Crystal record: BaSrZrS4 (P21/m)

BaSrZrS4 was derived from BaSrTiS4 (P21/m) by replacing Ti by Zr.

Method
HSE06: hybrid DFT (VASP), gave the structure
r2SCAN: meta-GGA DFT (VASP), relaxed for itself
PET-MAD-S 1.6: machine-learned potential, relaxed for itself

Computing times, on virtual CPUs of a shared Intel Xeon server
Method | k-points | One run
HSE06 (VASP) | 3×3×2 | not given
r2SCAN (VASP) | 4×4×3 | not given
GLLB-SC (GPAW) | 4×4×3 | 5.7 min on 2 CPUs
MS1 (VASP) | 4×4×3 | not given
PBEsol0 (VASP) | 2×2×2 | not given
PET-MAD-S 1.6 | n/a | under 1 s on 1 CPU
One run is the wall time to compute the 14-atom cell from scratch, at fixed geometry with those k-points, plus any analysis of its bands, orbitals and charges, which differs between methods. Semilocal runs correct the energies, forces and stresses of HSE06 (VASP) for a coarse k-mesh, and a single run's time leaves them out.

A machine-learned potential finds that this structure, once disturbed, distorts and gains at least 30 meV per atom. The formation energy's elemental references include the S8 molecule. The HSE06 k-mesh is coarse, which can put its gap about 0.05 eV off.

Structure
The crystal is monoclinic (P21/m). Its primitive cell in extended XYZ format, in Å:
14
Lattice="7.1682 0 0.0786 0 7.0429 0 -2.7213 0 8.1869" pbc="T T T"
S 6.528 5.282 0.82
S -2.081 1.761 7.446
S 5.029 5.282 5.289
S -0.582 1.761 2.977
S 2.831 3.545 2.018
S 1.616 3.498 6.248
S 1.616 0.024 6.248
S 2.831 7.019 2.018
Zr 3.141 5.282 6.741
Zr 1.306 1.761 1.525
Sr -0.497 5.282 7.794
Sr 4.944 1.761 0.472
Ba 0.544 5.282 3.617
Ba 3.903 1.761 4.648

Properties
Method | Band gap (eV) | Formation energy (eV/atom) | Volume per atom (Å³) | Harmonic-mean electron mass (m_e)
HSE06 | 3.33 | −2.002 | 29.63 | n/a
r2SCAN | 2.76 | −2.126 | 29.54 | 0.698
PET-MAD-S 1.6 | n/a | −2.160 | 29.35 | n/a

In HSE06 the gap is direct. GLLB-SC in the program GPAW disagrees on the band gap, giving 4.51 eV.

Stability
At 0 K, PET-MAD-S 1.6 finds it unstable against strain.